Crystal record: Cu2CrO4 (C2/c)

This crystal was modelled from Mn2CrO4 (C2/c) by replacing Mn by Cu.

How was it computed?
r2SCAN: meta-GGA DFT (VASP), gave the structure
MACE-MPA-0: machine-learned potential, relaxed for itself

Computing times, on virtual CPUs of a shared Intel Xeon server
Method | k-points | One run
r2SCAN (VASP) | 6×6×7 | not given
r2SCAN (GPAW) | 6×6×7 | 23 min on 8 CPUs
MACE-MPA-0 | n/a | under 1 s on 1 CPU
One run is the wall time to compute the 14-atom cell from scratch, at fixed geometry with those k-points, plus any analysis of its bands, orbitals and charges, which differs between methods.

To within 0.02 Å, the relaxed crystal has the higher symmetry Imma. In a test of crystals so near a higher symmetry, about one in twenty had stopped over 1 meV per atom short of its minimum. r2SCAN tends to overstate a metal's moments. r2SCAN often misses the gap of magnetic compounds like this one. Bulk Cu2CrO4 was computed with one antiparallel order, which can lower its symmetry. At its relaxed geometry under PBEsol, the parallel order ends within 15 meV per magnetic atom, so the true order is left open. That test may not hold for r2SCAN, which finds much larger moments.

Where are the atoms?
data_Cu2CrO4
_symmetry_space_group_name_H-M 'C2/c'
_symmetry_Int_Tables_number 15
_cell_length_a 8.111
_cell_length_b 8.68
_cell_length_c 5.733
_cell_angle_alpha 90
_cell_angle_beta 134.96
_cell_angle_gamma 90
loop_
_atom_site_label
_atom_site_fract_x
_atom_site_fract_y
_atom_site_fract_z
O1 0.2784 0.4778 0.0286
O2 0 0.7347 0.0279
Cr1 0.25 0.25 0
Cu1 0 0 0
Cu2 0 0.3873 0.25

What does the calculation predict?
Property | Method and value
Formation energy (eV/atom) | r2SCAN gives −1.309
Spin moment per atom (μB) | r2SCAN gives 0.29
Volume per atom (Å³) | r2SCAN gives 10.20, MACE-MPA-0 gives 10.40
Bulk modulus (GPa) | MACE-MPA-0 gives 148

It has no band gap in r2SCAN, and the states at the Fermi level are mainly Cu d, O p and Cr d.

What is known of its stability?
At 0 K, MACE-MPA-0 finds no imaginary vibration at the zone centre.